Relaxed structures: Mo6PtAl

In Mo6PtAl, a fraction x of the Pt atoms was replaced by Co. Every composition used one cell of 16 atoms with 2 of these sites, and the atoms and the lattice relaxed.

Mo6CoAl (Pm-3), spin-polarized, relaxed in PBE (VASP):
{"group": "Pm-3", "cell": {"a": 4.926}, "sites": [["Al", "1b", 0.5, 0.5, 0.5], ["Co", "1a", 0, 0, 0], ["Mo", "6f", 0, 0.5, 0.249]]}
